Relaxed structures: CaMg2Bi2

In CaMg2Bi2, every Ca atom was replaced by Sr or Cd. Each began in the structure of CaMg2Bi2, and the atoms and the lattice relaxed within its symmetry.

CaMg2Bi2 (P-3m1), relaxed in PBE (SIESTA):
{"group": "P-3m1", "cell": {"a": 4.809, "c": 7.742}, "sites": [["Bi", "2d", "1/3", "2/3", 0.2373], ["Ca", "1a", 0, 0, 0], ["Mg", "2d", "1/3", "2/3", 0.6272]]}

CdMg2Bi2 (P-3m1), unstable to distortion according to a learned potential, relaxed in PBE (SIESTA):
{"group": "P-3m1", "cell": {"a": 4.765, "c": 7.607}, "sites": [["Bi", "2d", "1/3", "2/3", 0.222], ["Cd", "1a", 0, 0, 0], ["Mg", "2d", "1/3", "2/3", 0.6243]]}

SrMg2Bi2 (P-3m1), held on the lattice of CaMg2Bi2, relaxed in PBEsol (VASP):
{"group": "P-3m1", "cell": {"a": 4.733, "c": 7.597}, "sites": [["Bi", "2d", "1/3", "2/3", 0.2464], ["Mg", "2d", "1/3", "2/3", 0.6289], ["Sr", "1a", 0, 0, 0]]}

SrMg2Bi2 (P-3m1), held on the lattice of CaMg2Bi2, relaxed in PBE (SIESTA):
{"group": "P-3m1", "cell": {"a": 4.81, "c": 7.737}, "sites": [["Bi", "2d", "1/3", "2/3", 0.2464], ["Mg", "2d", "1/3", "2/3", 0.6273], ["Sr", "1a", 0, 0, 0]]}
